Trigonal MnNbP2 from first principles

This crystal was derived from MnVP2 (P-3m1; itself made from CrAs by substitution) by replacing V by Nb.

PBEsol: plane-wave DFT (VASP), gave the structure
PET-OMat-S: machine-learned potential, relaxed for itself

Computing times, on virtual CPUs of a shared server
Method | k-points | One run
PBEsol (VASP) | 15×15×7 | 4.7 min on 2 CPUs
PET-OMat-S | n/a | under 1 s on 1 CPU
One run is the wall time to compute the 4-atom cell from scratch, at fixed geometry with those k-points, plus any analysis of its bands, orbitals and charges, which differs between methods.

The density of states is a broadened average over interpolated bands, and can be 20% or more from the value at the Fermi level itself. The formation energy's elemental references include antiferromagnetic fcc Mn and orthorhombic P. The Fermi velocity is from interpolated bands, which at times puts it 10 to 20% too low. The spins were started parallel, and another order may lie lower.

The crystal is trigonal (P-3m1). Its primitive cell in extended XYZ format, in Å:
4
Lattice="3.2615 0 0 -1.6308 2.8246 0 0 0 6.0219" pbc="T T T"
P 0 1.883 1.333
P 1.631 0.942 4.689
Nb 0 0 3.011
Mn 0 0 0

Property | PBEsol | PET-OMat-S
Formation energy (eV/atom) | −0.810 | −0.719
Spin moment per atom (μB) | 0.43 | n/a
Volume per atom (Å³) | 13.87 | 14.73
Bulk modulus (GPa) | n/a | 139
Density of states at E_F (states/eV per atom) | 0.55 | n/a
Mean Fermi velocity (10⁵ m/s) | 3.3 | n/a

It has no band gap in PBEsol, and the states at the Fermi level are mainly Mn d and Nb d.

At 0 K, PET-OMat-S finds no imaginary vibration in a supercell of 16 atoms.